Relaxed structures: GaVO4

The amount of Si in GaVO4 was varied, by putting it in place of one Ga atom in cells of 48 and 24 atoms. In each cell the atoms and the lattice relaxed.

Si substituting for Ga in GaVO4 (Pnc2), 12.5% Si, spin-polarized, relaxed in r2SCAN:
{"group": "C2", "cell": {"a": 12.904, "b": 11.03, "c": 8.793, "beta": 132.65}, "sites": [["Ga", "2a", 0, 0.4994, 0], ["Ga", "2b", 0, 0.4982, 0.5], ["Ga", "2b", 0, 0.9988, 0.5], ["Ga", "4c", 0.0001, 0.2477, 0.7508], ["Ga", "4c", 0.0008, 0.7524, 0.7553], ["O", "4c", 0.0844, 0.8984, 0.9581], ["O", "4c", 0.085, 0.1314, 0.9786], ["O", "4c", 0.0912, 0.8872, 0.4505], ["O", "4c", 0.0922, 0.1372, 0.4822], ["O", "4c", 0.0923, 0.6392, 0.9828], ["O", "4c", 0.0931, 0.3874, 0.951], ["O", "4c", 0.0943, 0.3883, 0.4545], ["O", "4c", 0.0953, 0.6377, 0.4847], ["O", "4c", 0.1558, 0.0211, 0.2681], ["O", "4c", 0.1689, 0.5209, 0.7907], ["O", "4c", 0.1691, 0.0183, 0.7932], ["O", "4c", 0.1696, 0.2717, 0.2957], ["O", "4c", 0.1705, 0.7691, 0.8039], ["O", "4c", 0.1706, 0.7717, 0.2995], ["O", "4c", 0.1708, 0.27, 0.7995], ["O", "4c", 0.1712, 0.5227, 0.2909], ["Si", "2a", 0, 0.0077, 0], ["V", "4c", 0.2479, 0.9275, 0.496], ["V", "4c", 0.2491, 0.6751, 0.7475], ["V", "4c", 0.2491, 0.6755, 0.2516], ["V", "4c", 0.2495, 0.9258, 0.0018]]}

Si substituting for Ga in GaVO4 (Pnc2), 12.5% Si, spin-polarized, relaxed in PBEsol:
{"group": "C2", "cell": {"a": 12.914, "b": 11.01, "c": 8.778, "beta": 132.54}, "sites": [["Ga", "2a", 0, 0.4996, 0], ["Ga", "2b", 0, 0.4985, 0.5], ["Ga", "2b", 0, 0.9985, 0.5], ["Ga", "4c", 0.0002, 0.2479, 0.2478], ["Ga", "4c", 0.0005, 0.7522, 0.7568], ["O", "4c", 0.0841, 0.8988, 0.9582], ["O", "4c", 0.0856, 0.1312, 0.9804], ["O", "4c", 0.0914, 0.8872, 0.4497], ["O", "4c", 0.0915, 0.1378, 0.4816], ["O", "4c", 0.0925, 0.3882, 0.9513], ["O", "4c", 0.0929, 0.6386, 0.9842], ["O", "4c", 0.0943, 0.3882, 0.4542], ["O", "4c", 0.0948, 0.6382, 0.484], ["O", "4c", 0.1566, 0.0197, 0.2707], ["O", "4c", 0.17, 0.5218, 0.7905], ["O", "4c", 0.1701, 0.0193, 0.7923], ["O", "4c", 0.1708, 0.7705, 0.8049], ["O", "4c", 0.1715, 0.2717, 0.8014], ["O", "4c", 0.1716, 0.272, 0.2987], ["O", "4c", 0.1724, 0.7714, 0.3015], ["O", "4c", 0.1725, 0.5219, 0.2951], ["Si", "2a", 0, 0.007, 0], ["V", "4c", 0.2476, 0.6744, 0.7473], ["V", "4c", 0.248, 0.9263, 0.4959], ["V", "4c", 0.2487, 0.1745, 0.7478], ["V", "4c", 0.2496, 0.925, 0.0019]]}

Si substituting for Ga in GaVO4 (Pnc2), 25% Si, spin-polarized, relaxed in r2SCAN:
24
Lattice="-4.7464 4.4226 0 4.6852 4.3557 0 -0.0306 4.3891 -5.4752" pbc="T T T"
Si -0.031 4.389 -5.394
O 1.531 7.678 -5.243
O -3.302 7.842 -5.222
O 3.18 9.714 -5.222
O -1.653 9.879 -5.243
O 0.76 5.323 -4.016
O -0.962 7.8 -3.988
O 3.864 7.811 -4.016
O 0.84 9.757 -3.988
V -2.472 8.734 -3.581
V 2.349 8.823 -3.581
Ga -0.03 6.626 -2.744
Ga -0.092 10.93 -2.744
O 3.047 5.477 -2.558
O 1.577 7.657 -2.558
O -1.636 5.572 -2.464
O -3.171 7.629 -2.464
O -0.886 3.174 -1.249
O 0.825 5.604 -1.249
O -3.955 5.545 -1.113
O -0.852 7.656 -1.113
V 2.312 6.567 -0.859
V -2.404 6.6 -0.785
Ga -0.031 4.389 -0.019

Si substituting for Ga in GaVO4 (Pnc2), 25% Si, spin-polarized, relaxed in PBEsol:
24
Lattice="-4.7628 4.3991 0 4.7131 4.3452 0 -0.0248 4.3722 -5.4516" pbc="T T T"
Si -0.025 4.372 -5.39
O 1.561 7.677 -5.215
O -3.292 7.765 -5.234
O 3.193 9.723 -5.234
O -1.66 9.811 -5.215
O 0.771 5.291 -4.014
O -0.946 7.768 -3.956
O 3.892 7.798 -4.014
O 0.847 9.721 -3.956
V -2.446 8.729 -3.574
V 2.347 8.759 -3.574
Ga -0.03 6.593 -2.724
Ga -0.069 10.896 -2.724
O -1.65 5.543 -2.457
O 3.048 5.492 -2.52
O -3.162 7.601 -2.457
O 1.615 7.598 -2.52
O -0.899 3.154 -1.24
O 0.849 5.591 -1.24
O -3.978 5.508 -1.102
O -0.835 7.635 -1.102
V 2.332 6.545 -0.819
V -2.406 6.572 -0.815
Ga -0.025 4.372 -0.009

Si substituting for Ga in GaVO4 (Pnc2), 25% Si, spin-polarized, relaxed in HSE06:
24
Lattice="-4.7303 4.4227 0 4.6641 4.3502 0 -0.0331 4.3864 -5.477" pbc="T T T"
Si -0.033 4.386 -5.391
O 1.522 7.656 -5.254
O -1.654 9.89 -5.254
O -3.293 7.847 -5.212
O 3.161 9.699 -5.212
O 0.763 5.315 -4.012
O -0.977 7.807 -3.993
O 3.835 7.808 -4.012
O 0.845 9.739 -3.993
V -2.475 8.721 -3.573
V 2.343 8.825 -3.573
Ga -0.031 6.629 -2.747
Ga -0.101 10.917 -2.747
O 3.026 5.459 -2.575
O 1.571 7.664 -2.575
O -1.637 5.566 -2.469
O -3.16 7.63 -2.469
O -0.89 3.163 -1.247
O 0.823 5.61 -1.247
O -3.936 5.55 -1.114
O -0.86 7.646 -1.114
V 2.299 6.562 -0.851
V -2.398 6.598 -0.772
Ga -0.033 4.386 -0.028
